Relaxed structures: Cs2InCrBr6

One point defect at a time was put into Cs2InCrBr6: Br vacancy; O interstitial. The perfect cell has 30 atoms. Its lattice was held, and the atoms relaxed.

A neutral Br vacancy in Cs2InCrBr6 (Fm-3m), 30-atom cell, spin-polarized, not the ground state, relaxed in HSE06:
{"group": "Fmm2", "cell": {"a": 11.305, "b": 33.916, "c": 11.305}, "sites": [["Br", "4a", 0, 0, 0.5748], ["Br", "8c", 0, 0.0745, 0.8562], ["Br", "8c", 0, 0.0923, 0.3216], ["Br", "8c", 0, 0.1646, 0.5556], ["Br", "8c", 0, 0.1695, 0.1079], ["Br", "8c", 0, 0.2413, 0.3384], ["Br", "8d", 0.223, 0, 0.8494], ["Br", "16e", 0.2239, 0.1668, 0.3319], ["Cr", "4a", 0, 0, 0.8268], ["Cr", "8c", 0, 0.1668, 0.3313], ["Cs", "8b", 0.25, 0.25, 0.0845], ["Cs", "16e", 0.2378, 0.085, 0.583], ["In", "4a", 0, 0, 0.3189], ["In", "8c", 0, 0.1663, 0.8347]]}

A neutral Br vacancy in Cs2InCrBr6 (Fm-3m), 30-atom cell, spin-polarized, not the ground state, relaxed in PBEsol:
{"group": "Fmm2", "cell": {"a": 11.003, "b": 33.01, "c": 11.003}, "sites": [["Br", "4a", 0, 0, 0.5766], ["Br", "8c", 0, 0.0748, 0.857], ["Br", "8c", 0, 0.0911, 0.3223], ["Br", "8c", 0, 0.1651, 0.5597], ["Br", "8c", 0, 0.1692, 0.1043], ["Br", "8c", 0, 0.2428, 0.3375], ["Br", "8d", 0.2251, 0, 0.8469], ["Br", "16e", 0.2276, 0.1669, 0.3326], ["Cr", "4a", 0, 0, 0.8233], ["Cr", "8c", 0, 0.1669, 0.3315], ["Cs", "8b", 0.25, 0.25, 0.0845], ["Cs", "16e", 0.2382, 0.085, 0.5846], ["In", "4a", 0, 0, 0.3152], ["In", "8c", 0, 0.1662, 0.8338]]}

A neutral Br vacancy in Cs2InCrBr6 (Fm-3m), 30-atom cell, spin-polarized, not the ground state, relaxed in r2SCAN:
{"group": "Fmm2", "cell": {"a": 11.186, "b": 33.557, "c": 11.186}, "sites": [["Br", "4a", 0, 0, 0.5706], ["Br", "8c", 0, 0.075, 0.8539], ["Br", "8c", 0, 0.0913, 0.3263], ["Br", "8c", 0, 0.1658, 0.5598], ["Br", "8c", 0, 0.1684, 0.1056], ["Br", "8c", 0, 0.2425, 0.336], ["Br", "8d", 0.2248, 0, 0.8461], ["Br", "16e", 0.2271, 0.1669, 0.3331], ["Cr", "4a", 0, 0, 0.8233], ["Cr", "8c", 0, 0.1669, 0.3323], ["Cs", "8b", 0.25, 0.25, 0.0843], ["Cs", "16e", 0.2389, 0.0848, 0.5857], ["In", "4a", 0, 0, 0.3116], ["In", "8c", 0, 0.1664, 0.835]]}

A neutral O interstitial in Cs2InCrBr6 (Fm-3m), 30-atom cell, spin-polarized, not the ground state, relaxed in HSE06:
31
Lattice="5.6527 0 5.6527 5.6527 0 -5.6527 5.6527 16.958 0" pbc="T T T"
Br 11.261 16.606 -3.261
Br 5.653 5.65 -3.181
Cs 8.205 2.961 -2.997
Br 11.303 10.975 -2.907
Cs 8.464 8.456 -2.683
Cs 8.599 13.869 -2.555
O 5.664 2.436 -1.604
Cr 5.665 0.704 -0.831
In 5.658 3.976 -0.335
Br 8.681 0.471 -0.166
Br 11.321 3.104 -0.223
Br 2.622 0.446 -0.102
Br 3.496 5.271 -0.055
Br 11.314 15.146 -0.15
Br 7.815 5.274 -0.035
Cr 11.298 5.739 -0.032
Br 5.648 8.667 0.022
Br 11.302 8.245 0.131
Cr 5.65 11.139 0.198
Br 8.205 11.156 0.198
Br 14.401 11.16 0.196
In 11.305 11.476 0.19
Br 5.652 13.613 0.418
Br 5.656 2.001 1.45
Cs 8.773 2.924 2.653
Cs 8.484 8.452 2.968
Cs 8.359 13.897 3.088
Br 5.636 5.831 3.164
Br 11.302 11.341 3.304
Br 11.321 16.057 3.298
In 5.655 0.371 5.492
